Relaxed structures: HgZn2S3

In HgZn2S3, one S atom in 15 (next to 2 Hg and 2 Zn) was replaced by As or Sb. All runs used one cell of 30 atoms, in which the atoms and the lattice relaxed.

HgZn2S3 (Cm), relaxed in r2SCAN (VASP):
{"group": "Cm", "cell": {"a": 6.826, "b": 11.789, "c": 3.903, "beta": 124.87}, "sites": [["Hg", "2a", 0.0074, 0, 0.0069], ["S", "2a", 0.2109, 0.5, 0.2106], ["S", "4b", 0.2668, 0.1784, 0.267], ["Zn", "4b", 0.4991, 0.1696, 0.9993]]}

HgZn2S3 (started in Cm), relaxed in PBEsol (VASP) (doubtful: it relaxed to a cell whose proportions differ from the given one's by over 8%):
{"group": "Imm2", "cell": {"a": 3.882, "b": 11.71, "c": 5.563}, "sites": [["Hg", "2a", 0, 0, 0.0068], ["S", "2b", 0, 0.5, 0.2126], ["S", "4d", 0, 0.1779, 0.2664], ["Zn", "4d", 0, 0.3305, 0.999]]}

HgZn2S3 (Cm), relaxed in GAM (VASP):
{"group": "Cm", "cell": {"a": 6.972, "b": 12.039, "c": 3.994, "beta": 124.94}, "sites": [["Hg", "2a", 0.0048, 0, 0.0041], ["S", "2a", 0.2111, 0.5, 0.2107], ["S", "4b", 0.2671, 0.1782, 0.2674], ["Zn", "4b", 0.4999, 0.1698, 0.0002]]}

As substituting for S (next to 2 Hg and 2 Zn) in HgZn2S3 (Cm), 1 in 15, spin-polarized, relaxed in r2SCAN (VASP):
30
Lattice="5.787 -5.9374 2.8352 -5.787 -5.9374 -2.8352 7.7137 0 -5.6655" pbc="T T T"
S -0.011 -5.937 -6.879
S 3.862 -5.937 -6.866
Zn 3.837 -7.94 -5.664
Zn 3.837 -3.934 -5.664
S 1.903 -8.072 -4.358
S 5.791 -8.066 -4.372
S 1.903 -3.802 -4.358
S 5.791 -3.809 -4.372
S 9.64 -8.069 -4.297
S 9.64 -3.806 -4.297
Zn 5.773 -9.86 -2.861
Hg 2.104 -5.937 -2.938
Hg 5.62 -5.937 -2.946
Hg 9.607 -5.937 -2.868
Zn 5.773 -2.015 -2.861
Zn 1.914 -9.868 -2.846
Hg -1.876 -5.937 -2.847
Zn 1.914 -2.007 -2.846
S 3.851 -9.808 -1.518
S 0.02 -9.724 -1.476
S 0.02 -2.151 -1.476
S 3.851 -2.067 -1.518
S 0.093 -5.937 -1.2
S 7.623 -5.937 -1.215
As 3.863 -5.937 -1.055
Zn 3.863 -8.065 0.039
Zn 0.035 -7.931 0.014
Zn 0.035 -3.944 0.014
Zn 3.863 -3.81 0.039
Hg 5.782 -5.937 2.755

As substituting for S (next to 2 Hg and 2 Zn) in HgZn2S3 (Cm), 1 in 15, spin-polarized, relaxed in PBEsol (VASP) (doubtful: it relaxed to a cell whose proportions differ from the given one's by over 8%):
30
Lattice="5.7651 -5.8909 2.8153 -5.7651 -5.8909 -2.8153 7.685 0 -5.6266" pbc="T T T"
S -0.005 -5.891 -6.839
S 3.842 -5.891 -6.831
Zn 3.825 -7.875 -5.619
Zn 3.825 -3.906 -5.619
S 1.896 -7.999 -4.324
S 5.772 -7.991 -4.34
S 9.602 -8 -4.268
S 1.896 -3.783 -4.324
S 5.772 -3.79 -4.34
S 9.602 -3.781 -4.268
Hg 2.082 -5.891 -2.893
Hg 5.601 -5.891 -2.901
Zn 1.912 -9.794 -2.83
Zn 5.756 -9.779 -2.84
Hg -1.882 -5.891 -2.83
Hg 9.579 -5.891 -2.847
Zn 1.912 -1.988 -2.83
Zn 5.756 -2.003 -2.84
S 0.023 -9.656 -1.469
S 3.839 -9.734 -1.509
S 0.023 -2.126 -1.469
S 3.839 -2.048 -1.509
S 0.068 -5.891 -1.205
S 7.618 -5.891 -1.221
As 3.845 -5.891 -1.056
Zn 3.847 -8.002 0.042
Zn 0.03 -7.867 0.01
Zn 0.03 -3.915 0.01
Zn 3.847 -3.779 0.042
Hg 5.759 -5.891 2.739

As substituting for S (next to 2 Hg and 2 Zn) in HgZn2S3 (Cm), 1 in 15, spin-polarized, relaxed in GAM (VASP):
30
Lattice="5.9383 -6.0756 2.8938 -5.9383 -6.0756 -2.8938 7.9149 0 -5.7819" pbc="T T T"
S -0.011 -6.076 -7.017
S 3.968 -6.076 -7.002
Zn 3.939 -8.137 -5.79
Zn 3.939 -4.014 -5.79
S 1.957 -8.267 -4.457
S 5.936 -8.262 -4.468
S 1.957 -3.885 -4.457
S 5.936 -3.889 -4.468
S 9.885 -8.252 -4.396
S 9.885 -3.899 -4.396
Hg 2.13 -6.076 -2.993
Hg 5.792 -6.076 -3.008
Zn 1.968 -10.094 -2.901
Zn 5.928 -10.088 -2.916
Hg -1.935 -6.076 -2.907
Hg 9.865 -6.076 -2.91
Zn 1.968 -2.057 -2.901
Zn 5.928 -2.063 -2.916
S 0.023 -9.957 -1.51
S 3.956 -10.034 -1.548
S 0.023 -2.194 -1.51
S 3.956 -2.117 -1.548
S 0.068 -6.076 -1.213
S 7.842 -6.076 -1.226
As 3.964 -6.076 -1.094
Zn 3.966 -8.25 0.042
Zn 0.024 -8.127 0.009
Zn 0.024 -4.024 0.009
Zn 3.966 -3.901 0.042
Hg 5.943 -6.076 2.849

Sb substituting for S (next to 2 Hg and 2 Zn) in HgZn2S3 (Cm), 1 in 15, spin-polarized, relaxed in r2SCAN (VASP):
30
Lattice="5.7969 -5.9851 2.8532 -5.7969 -5.9851 -2.8532 7.7246 0 -5.6969" pbc="T T T"
S -0.003 -5.985 -6.911
S 3.849 -5.985 -6.883
Zn 3.819 -8 -5.69
Zn 3.819 -3.97 -5.69
S 1.88 -8.175 -4.392
S 5.799 -8.165 -4.426
S 1.88 -3.795 -4.392
S 5.799 -3.805 -4.426
S 9.648 -8.141 -4.291
S 9.648 -3.829 -4.291
Hg 2.047 -5.985 -3.074
Hg 5.703 -5.985 -3.101
Zn 1.919 -9.974 -2.861
Zn 5.765 -9.942 -2.881
Hg 9.642 -5.985 -2.875
Zn 1.919 -1.996 -2.861
Zn 5.765 -2.028 -2.881
Hg -1.879 -5.985 -2.819
S 3.853 -9.927 -1.515
S 0.044 -9.794 -1.46
S 0.044 -2.176 -1.46
S 3.853 -2.043 -1.515
S 0.095 -5.985 -1.186
S 7.639 -5.985 -1.229
Sb 3.88 -5.985 -1.075
Zn 0.051 -7.992 0.013
Zn 0.051 -3.978 0.013
Zn 3.878 -8.239 0.102
Zn 3.878 -3.731 0.102
Hg 5.789 -5.985 2.774

Sb substituting for S (next to 2 Hg and 2 Zn) in HgZn2S3 (Cm), 1 in 15, spin-polarized, relaxed in PBEsol (VASP) (doubtful: it relaxed to a cell whose proportions differ from the given one's by over 8%):
30
Lattice="5.7621 -5.943 2.8337 -5.7621 -5.943 -2.8337 7.6789 0 -5.6591" pbc="T T T"
S 0.001 -5.943 -6.87
S 3.824 -5.943 -6.859
Zn 3.802 -7.935 -5.652
Zn 3.802 -3.951 -5.652
S 1.872 -8.107 -4.36
S 5.77 -8.096 -4.398
S 1.872 -3.779 -4.36
S 5.77 -3.79 -4.398
S 9.594 -8.077 -4.253
S 9.594 -3.809 -4.253
Hg 5.656 -5.943 -3.066
Hg 2.027 -5.943 -3.039
Zn 5.736 -9.865 -2.865
Zn 5.736 -2.021 -2.865
Zn 1.905 -9.899 -2.845
Hg -1.868 -5.943 -2.803
Hg 9.58 -5.943 -2.842
Zn 1.905 -1.987 -2.845
S 3.831 -9.864 -1.511
S 3.831 -2.022 -1.511
S 0.042 -9.729 -1.45
S 0.042 -2.157 -1.45
S 0.098 -5.943 -1.191
S 7.586 -5.943 -1.232
Sb 3.854 -5.943 -1.055
Zn 0.06 -7.932 0.017
Zn 0.06 -3.953 0.017
Zn 3.85 -8.192 0.099
Zn 3.85 -3.694 0.099
Hg 5.745 -5.943 2.749

Sb substituting for S (next to 2 Hg and 2 Zn) in HgZn2S3 (Cm), 1 in 15, spin-polarized, relaxed in GAM (VASP):
30
Lattice="5.9534 -6.1225 2.913 -5.9534 -6.1225 -2.913 7.9339 0 -5.8178" pbc="T T T"
S -0.004 -6.123 -7.056
S 3.964 -6.123 -7.031
Zn 3.929 -8.198 -5.825
Zn 3.929 -4.047 -5.825
S 1.941 -8.361 -4.499
S 5.952 -8.353 -4.524
S 1.941 -3.884 -4.499
S 5.952 -3.892 -4.524
S 9.907 -8.325 -4.395
S 9.907 -3.92 -4.395
Hg 5.858 -6.123 -3.158
Hg 2.079 -6.123 -3.117
Zn 1.971 -10.188 -2.917
Zn 5.933 -10.161 -2.941
Hg -1.936 -6.123 -2.891
Hg 9.895 -6.123 -2.9
Zn 1.971 -2.057 -2.917
Zn 5.933 -2.084 -2.941
S 3.965 -10.15 -1.554
S 3.965 -2.095 -1.554
S 0.043 -10.02 -1.498
S 0.043 -2.225 -1.498
S 0.063 -6.123 -1.197
S 7.861 -6.123 -1.232
Sb 3.981 -6.123 -1.104
Zn 0.047 -8.188 0.014
Zn 0.047 -4.057 0.014
Zn 3.981 -8.428 0.094
Zn 3.981 -3.817 0.094
Hg 5.955 -6.123 2.874
